Relaxed structures: BiAlO3

In BiAlO3, one Bi atom in 8 was replaced by Ge or Sb. All runs used one cell of 40 atoms, in which the atoms and the lattice relaxed.

BiAlO3 (P4mm), relaxed in r2SCAN+rVV10:
{"group": "P4mm", "cell": {"a": 3.624, "c": 4.422}, "sites": [["Al", "1b", 0.5, 0.5, 0.4525], ["Bi", "1a", 0, 0, 0.0123], ["O", "1b", 0.5, 0.5, 0.8529], ["O", "2c", 0, 0.5, 0.3413]]}

Ge substituting for Bi in BiAlO3 (P4mm), 1 in 8, spin-polarized, relaxed in HSE06:
{"group": "I4mm", "cell": {"a": 10.168, "c": 9.128}, "sites": [["Al", "8d", 0, 0.2493, 0.2702], ["Al", "8d", 0, 0.2556, 0.7725], ["Bi", "2a", 0, 0, 0.4844], ["Bi", "4b", 0, 0.5, 0.4971], ["Bi", "8c", 0.2483, 0.2483, 0.9941], ["Ge", "2a", 0, 0, 0.9217], ["O", "8c", 0.1201, 0.1201, 0.8319], ["O", "8c", 0.1249, 0.1249, 0.333], ["O", "8d", 0, 0.2535, 0.5802], ["O", "8d", 0, 0.2614, 0.078], ["O", "16e", 0.1269, 0.373, 0.3323]]}

Ge substituting for Bi in BiAlO3 (P4mm), 1 in 8, spin-polarized, relaxed in r2SCAN:
{"group": "I4mm", "cell": {"a": 10.197, "c": 9.086}, "sites": [["Al", "8d", 0, 0.249, 0.2706], ["Al", "8d", 0, 0.2551, 0.7734], ["Bi", "2a", 0, 0, 0.4864], ["Bi", "4b", 0, 0.5, 0.4979], ["Bi", "8c", 0.2483, 0.2483, 0.9957], ["Ge", "2a", 0, 0, 0.9246], ["O", "8c", 0.1201, 0.1201, 0.8317], ["O", "8c", 0.1249, 0.1249, 0.3323], ["O", "8d", 0, 0.253, 0.5797], ["O", "8d", 0, 0.2606, 0.077], ["O", "16e", 0.1267, 0.373, 0.3313]]}

Ge substituting for Bi in BiAlO3 (P4mm), 1 in 8, spin-polarized, relaxed in r2SCAN+rVV10:
{"group": "I4mm", "cell": {"a": 10.193, "c": 8.946}, "sites": [["Al", "8d", 0, 0.2486, 0.271], ["Al", "8d", 0, 0.2545, 0.7752], ["Bi", "2a", 0, 0, 0.4891], ["Bi", "4b", 0, 0.5, 0.4989], ["Bi", "8c", 0.2487, 0.2487, 0.9978], ["Ge", "2a", 0, 0, 0.9282], ["O", "8c", 0.1201, 0.1201, 0.8321], ["O", "8c", 0.125, 0.125, 0.3317], ["O", "8d", 0, 0.2523, 0.5781], ["O", "8d", 0, 0.2595, 0.0741], ["O", "16e", 0.1265, 0.3729, 0.3304]]}

Sb substituting for Bi in BiAlO3 (P4mm), 1 in 8, relaxed in HSE06:
{"group": "I4mm", "cell": {"a": 10.203, "c": 9.049}, "sites": [["Al", "8d", 0, 0.25, 0.2687], ["Al", "8d", 0, 0.2525, 0.7737], ["Bi", "2a", 0, 0, 0.4865], ["Bi", "4b", 0, 0.5, 0.4938], ["Bi", "8c", 0.249, 0.249, 0.4918], ["O", "8c", 0.1219, 0.1219, 0.8344], ["O", "8c", 0.125, 0.125, 0.3302], ["O", "8d", 0, 0.25, 0.579], ["O", "8d", 0, 0.259, 0.0748], ["O", "16e", 0.1259, 0.3736, 0.3307], ["Sb", "2a", 0, 0, 0.9683]]}

Sb substituting for Bi in BiAlO3 (P4mm), 1 in 8, relaxed in PBEsol:
{"group": "I4mm", "cell": {"a": 10.248, "c": 8.897}, "sites": [["Al", "8d", 0, 0.2495, 0.2702], ["Al", "8d", 0, 0.2518, 0.7765], ["Bi", "2a", 0, 0, 0.4915], ["Bi", "4b", 0, 0.5, 0.4963], ["Bi", "8c", 0.2487, 0.2487, 0.4956], ["O", "8c", 0.1222, 0.1222, 0.8336], ["O", "8c", 0.125, 0.125, 0.3288], ["O", "8d", 0, 0.2492, 0.5762], ["O", "8d", 0, 0.2568, 0.0707], ["O", "16e", 0.1256, 0.3736, 0.3291], ["Sb", "2a", 0, 0, 0.9748]]}

Sb substituting for Bi in BiAlO3 (P4mm), 1 in 8, relaxed in r2SCAN:
{"group": "I4mm", "cell": {"a": 10.236, "c": 9.007}, "sites": [["Al", "8d", 0, 0.2498, 0.2692], ["Al", "8d", 0, 0.2524, 0.7747], ["Bi", "2a", 0, 0, 0.4883], ["Bi", "4b", 0, 0.5, 0.4952], ["Bi", "8c", 0.2489, 0.2489, 0.4934], ["O", "8c", 0.1219, 0.1219, 0.8339], ["O", "8c", 0.125, 0.125, 0.3293], ["O", "8d", 0, 0.2497, 0.5785], ["O", "8d", 0, 0.2586, 0.0738], ["O", "16e", 0.1259, 0.3736, 0.3298], ["Sb", "2a", 0, 0, 0.9697]]}

Sb substituting for Bi in BiAlO3 (P4mm), 1 in 8, relaxed in r2SCAN+rVV10:
{"group": "I4mm", "cell": {"a": 10.237, "c": 8.855}, "sites": [["Al", "8d", 0, 0.2496, 0.27], ["Al", "8d", 0, 0.2521, 0.7767], ["Bi", "2a", 0, 0, 0.491], ["Bi", "4b", 0, 0.5, 0.4969], ["Bi", "8c", 0.2486, 0.2486, 0.4957], ["O", "8c", 0.122, 0.122, 0.8336], ["O", "8c", 0.125, 0.125, 0.3286], ["O", "8d", 0, 0.2493, 0.5767], ["O", "8d", 0, 0.2579, 0.071], ["O", "16e", 0.1257, 0.3735, 0.329], ["Sb", "2a", 0, 0, 0.9725]]}
